Computed properties of BiTeS (C2/m)

The starting structure is a calculated one from the Alexandria database (agm005684069).

How was it computed?
The geometry is from PBEsol (VASP, 450 eV cutoff) under symmetry constraints. Values from the machine-learned potential PET-OMAD-S follow a separate relaxation.

Computing times, on virtual CPUs of a shared Intel Xeon server
Method | k-points | One run
PBEsol (VASP) | 7×7×5 | 3 min on 1 CPU
HSE06 (VASP) | 4×4×3 | 5 min on 16 CPUs
PET-OMAD-S | n/a | 1 s on 1 CPU
One run is the wall time to compute the 6-atom cell from scratch, at fixed geometry with those k-points, plus any analysis of its bands, orbitals and charges, which differs between methods.

The formation energy's elemental references include the S8 molecule.

What does the calculation predict?
Formation energy (eV/atom): PBEsol gives −0.232, PET-OMAD-S gives −0.244
Volume per atom (Å³): PBEsol gives 29.69, PET-OMAD-S gives 29.70

It has no band gap in PBEsol. r2SCAN in the program VASP has no result, as it relaxes the parent to another structure. r2SCAN in the program GPAW has no result, as it relaxes the parent to another structure.

What is known of its stability?
At 0 K, PET-OMAD-S finds almost no stiffness against one strain. Local-orbital PBEsol in the program SIESTA relaxes the crystal into a higher symmetry, or very nearly so.

Where are the atoms?
data_BiTeS
_symmetry_space_group_name_H-M 'C2/m'
_symmetry_Int_Tables_number 12
_cell_length_a 14.831
_cell_length_b 4.266
_cell_length_c 5.642
_cell_angle_alpha 90
_cell_angle_beta 93.6
_cell_angle_gamma 90
loop_
_atom_site_label
_atom_site_fract_x
_atom_site_fract_y
_atom_site_fract_z
S1 0.1945 0 0.7319
Te1 0.5222 0 0.2545
Bi1 0.1763 0 0.2562

Bi has 4 S at 2.68 to 2.99 and 2 Te at 3.13 Å.